In2AlN2Sb (Pm)

This crystal was modelled from In2AlN2P (Pm; itself made from InN by substitution) by replacing P by Sb.

The geometry is from PBEsol (our DFT code, 420 eV cutoff) under symmetry constraints. Values from the machine-learned potential PET-OMat-S follow a separate relaxation.

Computing times, on virtual CPUs of a shared Intel Xeon (Granite Rapids) server
Method | k-points | One run
PBEsol (our DFT code) | 5×9×4 | 2 min on 2 CPUs
r2SCAN (VASP) | 5×9×4 | not given
PET-OMat-S | n/a | under 1 s on 1 CPU
One run is the wall time to compute the 12-atom cell from scratch, at fixed geometry with those k-points, plus any analysis of its bands, orbitals and charges, which differs between methods.

An atom moved by 1.4 Å as the cell relaxed, so its bonds may not be those that it was built with. The cell's proportions changed by 40% as it relaxed. A machine-learned potential finds that this structure, once disturbed, distorts and gains at least 47 meV per atom. The density of states is a broadened average over interpolated bands, and can be 20% or more from the value at the Fermi level itself.

The crystal is monoclinic (Pm). Its primitive cell in fractional coordinates:
a, b, c = 7.882, 3.281, 9.041 Å; α, β, γ = 90°, 75.82°, 90°
N 0.0388 0 0.3091
N 0.4772 0 0.8788
N 0.8651 0.5 0.6122
N 0.1268 0.5 0.9404
Al 0.3693 0.5 0.9208
Al 0.9461 0.5 0.396
Sb 0.3884 0 0.5293
Sb 0.6814 0.5 0.2313
In 0.9873 0 0.074
In 0.3354 0 0.2212
In 0.6861 0 0.6801
In 0.0979 0.5 0.7068

Formation energy (eV/atom): PBEsol gives −0.100, PET-OMat-S gives −0.102
Volume per atom (Å³): PBEsol gives 18.89, PET-OMat-S gives 19.79
Bulk modulus (GPa): PET-OMat-S gives 67
Density of states within 0.4 eV of E_F (states/eV per atom): PBEsol gives 0.27

It has no band gap in PBEsol.

At 0 K, PET-OMat-S finds it unstable, with imaginary vibration in a supercell of 48 atoms (down to 56i cm⁻¹).